Relaxed structures: GeSiC

Hydrostatic pressure was applied to GeSiC. The atoms and the lattice relaxed at each pressure.

GeSiC (P3m1), relaxed in r2SCAN+SOC (our DFT code):
{"group": "P3m1", "cell": {"a": 3.346, "c": 8.672}, "sites": [["C", "1b", "1/3", "2/3", 0.8346], ["C", "1c", "2/3", "1/3", 0.4162], ["Ge", "1a", 0, 0, 0.7587], ["Ge", "1b", "1/3", "2/3", 0.0626], ["Si", "1a", 0, 0, 0.4807], ["Si", "1c", "2/3", "1/3", 0.1972]]}

GeSiC (P3m1), relaxed in HSE06 (our DFT code):
{"group": "P3m1", "cell": {"a": 3.36, "c": 8.612}, "sites": [["C", "1b", "1/3", "2/3", 0.8348], ["C", "1c", "2/3", "1/3", 0.4157], ["Ge", "1a", 0, 0, 0.7603], ["Ge", "1b", "1/3", "2/3", 0.0643], ["Si", "1a", 0, 0, 0.4798], ["Si", "1c", "2/3", "1/3", 0.1951]]}

GeSiC (P3m1), relaxed in HSE12s (our DFT code):
{"group": "P3m1", "cell": {"a": 3.353, "c": 8.596}, "sites": [["C", "1b", "1/3", "2/3", 0.8348], ["C", "1c", "2/3", "1/3", 0.4156], ["Ge", "1a", 0, 0, 0.7604], ["Ge", "1b", "1/3", "2/3", 0.0641], ["Si", "1a", 0, 0, 0.4799], ["Si", "1c", "2/3", "1/3", 0.1952]]}

GeSiC (P3m1), at 3 GPa, relaxed in r2SCAN (our DFT code):
{"group": "P3m1", "cell": {"a": 3.318, "c": 8.629}, "sites": [["C", "1b", "1/3", "2/3", 0.8341], ["C", "1c", "2/3", "1/3", 0.4169], ["Ge", "1a", 0, 0, 0.7582], ["Ge", "1b", "1/3", "2/3", 0.0619], ["Si", "1a", 0, 0, 0.4809], ["Si", "1c", "2/3", "1/3", 0.1979]]}

GeSiC (P3m1), at 3 GPa, relaxed in PBEsol (our DFT code):
{"group": "P3m1", "cell": {"a": 3.272, "c": 8.731}, "sites": [["C", "1b", "1/3", "2/3", 0.8328], ["C", "1c", "2/3", "1/3", 0.419], ["Ge", "1a", 0, 0, 0.7562], ["Ge", "1b", "1/3", "2/3", 0.0573], ["Si", "1a", 0, 0, 0.4818], ["Si", "1c", "2/3", "1/3", 0.2029]]}

GeSiC (P3m1), at 3 GPa, relaxed in r2SCAN+SOC (our DFT code):
{"group": "P3m1", "cell": {"a": 3.318, "c": 8.628}, "sites": [["C", "1b", "1/3", "2/3", 0.8342], ["C", "1c", "2/3", "1/3", 0.4169], ["Ge", "1a", 0, 0, 0.7582], ["Ge", "1b", "1/3", "2/3", 0.0619], ["Si", "1a", 0, 0, 0.4809], ["Si", "1c", "2/3", "1/3", 0.1979]]}

GeSiC (P3m1), at 3 GPa, relaxed in HSE06 (our DFT code):
{"group": "P3m1", "cell": {"a": 3.335, "c": 8.566}, "sites": [["C", "1b", "1/3", "2/3", 0.8343], ["C", "1c", "2/3", "1/3", 0.4164], ["Ge", "1a", 0, 0, 0.7598], ["Ge", "1b", "1/3", "2/3", 0.0637], ["Si", "1a", 0, 0, 0.48], ["Si", "1c", "2/3", "1/3", 0.1958]]}

GeSiC (P3m1), at 3 GPa, relaxed in HSE12s (our DFT code):
{"group": "P3m1", "cell": {"a": 3.327, "c": 8.552}, "sites": [["C", "1b", "1/3", "2/3", 0.8343], ["C", "1c", "2/3", "1/3", 0.4163], ["Ge", "1a", 0, 0, 0.76], ["Ge", "1b", "1/3", "2/3", 0.0635], ["Si", "1a", 0, 0, 0.48], ["Si", "1c", "2/3", "1/3", 0.1959]]}

GeSiC (P3m1), at 6 GPa, relaxed in PBEsol (our DFT code):
{"group": "P3m1", "cell": {"a": 3.241, "c": 8.709}, "sites": [["C", "1b", "1/3", "2/3", 0.8323], ["C", "1c", "2/3", "1/3", 0.4197], ["Ge", "1a", 0, 0, 0.7555], ["Ge", "1b", "1/3", "2/3", 0.0561], ["Si", "1a", 0, 0, 0.4823], ["Si", "1c", "2/3", "1/3", 0.2041]]}

GeSiC (P3m1), at 6 GPa, relaxed in r2SCAN+SOC (our DFT code):
{"group": "P3m1", "cell": {"a": 3.294, "c": 8.587}, "sites": [["C", "1b", "1/3", "2/3", 0.8338], ["C", "1c", "2/3", "1/3", 0.4175], ["Ge", "1a", 0, 0, 0.7578], ["Ge", "1b", "1/3", "2/3", 0.0613], ["Si", "1a", 0, 0, 0.481], ["Si", "1c", "2/3", "1/3", 0.1985]]}

GeSiC (P3m1), at 6 GPa, relaxed in HSE06 (our DFT code):
{"group": "P3m1", "cell": {"a": 3.31, "c": 8.527}, "sites": [["C", "1b", "1/3", "2/3", 0.8339], ["C", "1c", "2/3", "1/3", 0.417], ["Ge", "1a", 0, 0, 0.7594], ["Ge", "1b", "1/3", "2/3", 0.063], ["Si", "1a", 0, 0, 0.4802], ["Si", "1c", "2/3", "1/3", 0.1965]]}

GeSiC (P3m1), at 6 GPa, relaxed in HSE12s (our DFT code):
{"group": "P3m1", "cell": {"a": 3.3, "c": 8.525}, "sites": [["C", "1b", "1/3", "2/3", 0.8339], ["C", "1c", "2/3", "1/3", 0.417], ["Ge", "1a", 0, 0, 0.7593], ["Ge", "1b", "1/3", "2/3", 0.0624], ["Si", "1a", 0, 0, 0.4803], ["Si", "1c", "2/3", "1/3", 0.1971]]}

GeSiC (P3m1), at 9 GPa, relaxed in r2SCAN (our DFT code):
{"group": "P3m1", "cell": {"a": 3.27, "c": 8.553}, "sites": [["C", "1b", "1/3", "2/3", 0.8334], ["C", "1c", "2/3", "1/3", 0.4181], ["Ge", "1a", 0, 0, 0.7574], ["Ge", "1b", "1/3", "2/3", 0.0607], ["Si", "1a", 0, 0, 0.4812], ["Si", "1c", "2/3", "1/3", 0.1992]]}

GeSiC (P3m1), at 9 GPa, relaxed in PBEsol (our DFT code):
{"group": "P3m1", "cell": {"a": 3.202, "c": 8.729}, "sites": [["C", "1b", "1/3", "2/3", 0.8315], ["C", "1c", "2/3", "1/3", 0.4209], ["Ge", "1a", 0, 0, 0.7542], ["Ge", "1b", "1/3", "2/3", 0.0538], ["Si", "1a", 0, 0, 0.4832], ["Si", "1c", "2/3", "1/3", 0.2065]]}

GeSiC (P3m1), at 9 GPa, relaxed in r2SCAN+SOC (our DFT code):
{"group": "P3m1", "cell": {"a": 3.27, "c": 8.553}, "sites": [["C", "1b", "1/3", "2/3", 0.8334], ["C", "1c", "2/3", "1/3", 0.4181], ["Ge", "1a", 0, 0, 0.7574], ["Ge", "1b", "1/3", "2/3", 0.0606], ["Si", "1a", 0, 0, 0.4812], ["Si", "1c", "2/3", "1/3", 0.1992]]}

GeSiC (P3m1), at 9 GPa, relaxed in HSE06 (our DFT code):
{"group": "P3m1", "cell": {"a": 3.264, "c": 8.551}, "sites": [["C", "1b", "1/3", "2/3", 0.8334], ["C", "1c", "2/3", "1/3", 0.4181], ["Ge", "1a", 0, 0, 0.7578], ["Ge", "1b", "1/3", "2/3", 0.0601], ["Si", "1a", 0, 0, 0.4808], ["Si", "1c", "2/3", "1/3", 0.1998]]}

GeSiC (P3m1), at 9 GPa, relaxed in HSE12s (our DFT code):
{"group": "P3m1", "cell": {"a": 3.228, "c": 8.626}, "sites": [["C", "1b", "1/3", "2/3", 0.8329], ["C", "1c", "2/3", "1/3", 0.4188], ["Ge", "1a", 0, 0, 0.7564], ["Ge", "1b", "1/3", "2/3", 0.0568], ["Si", "1a", 0, 0, 0.4818], ["Si", "1c", "2/3", "1/3", 0.2032]]}

GeSiC (P3m1), at 9 GPa, relaxed in LDA (CP2K):
{"group": "P3m1", "cell": {"a": 3.203, "c": 8.539}, "sites": [["C", "1b", "1/3", "2/3", 0.8327], ["C", "1c", "2/3", "1/3", 0.419], ["Ge", "1a", 0, 0, 0.7563], ["Ge", "1b", "1/3", "2/3", 0.0574], ["Si", "1a", 0, 0, 0.4825], ["Si", "1c", "2/3", "1/3", 0.2021]]}

GeSiC (P3m1), at 12 GPa, relaxed in r2SCAN (our DFT code):
{"group": "P3m1", "cell": {"a": 3.244, "c": 8.532}, "sites": [["C", "1b", "1/3", "2/3", 0.8331], ["C", "1c", "2/3", "1/3", 0.4188], ["Ge", "1a", 0, 0, 0.7567], ["Ge", "1b", "1/3", "2/3", 0.0596], ["Si", "1a", 0, 0, 0.4815], ["Si", "1c", "2/3", "1/3", 0.2003]]}

GeSiC (P3m1), at 12 GPa, relaxed in PBEsol (our DFT code):
{"group": "P3m1", "cell": {"a": 3.178, "c": 8.707}, "sites": [["C", "1b", "1/3", "2/3", 0.8312], ["C", "1c", "2/3", "1/3", 0.4214], ["Ge", "1a", 0, 0, 0.7536], ["Ge", "1b", "1/3", "2/3", 0.0529], ["Si", "1a", 0, 0, 0.4835], ["Si", "1c", "2/3", "1/3", 0.2074]]}

GeSiC (P3m1), at 12 GPa, relaxed in r2SCAN+SOC (our DFT code):
{"group": "P3m1", "cell": {"a": 3.244, "c": 8.533}, "sites": [["C", "1b", "1/3", "2/3", 0.8331], ["C", "1c", "2/3", "1/3", 0.4188], ["Ge", "1a", 0, 0, 0.7567], ["Ge", "1b", "1/3", "2/3", 0.0596], ["Si", "1a", 0, 0, 0.4815], ["Si", "1c", "2/3", "1/3", 0.2004]]}

GeSiC (P3m1), at 12 GPa, relaxed in HSE06 (our DFT code):
{"group": "P3m1", "cell": {"a": 3.213, "c": 8.609}, "sites": [["C", "1b", "1/3", "2/3", 0.8328], ["C", "1c", "2/3", "1/3", 0.4193], ["Ge", "1a", 0, 0, 0.7557], ["Ge", "1b", "1/3", "2/3", 0.0564], ["Si", "1a", 0, 0, 0.482], ["Si", "1c", "2/3", "1/3", 0.2037]]}

GeSiC (P3m1), at 12 GPa, relaxed in HSE12s (our DFT code):
{"group": "P3m1", "cell": {"a": 3.207, "c": 8.599}, "sites": [["C", "1b", "1/3", "2/3", 0.8327], ["C", "1c", "2/3", "1/3", 0.4193], ["Ge", "1a", 0, 0, 0.7559], ["Ge", "1b", "1/3", "2/3", 0.0562], ["Si", "1a", 0, 0, 0.482], ["Si", "1c", "2/3", "1/3", 0.2039]]}

GeSiC (P3m1), at 12 GPa, relaxed in LDA (CP2K):
{"group": "P3m1", "cell": {"a": 3.176, "c": 8.527}, "sites": [["C", "1b", "1/3", "2/3", 0.8322], ["C", "1c", "2/3", "1/3", 0.4197], ["Ge", "1a", 0, 0, 0.7556], ["Ge", "1b", "1/3", "2/3", 0.0561], ["Si", "1a", 0, 0, 0.483], ["Si", "1c", "2/3", "1/3", 0.2034]]}
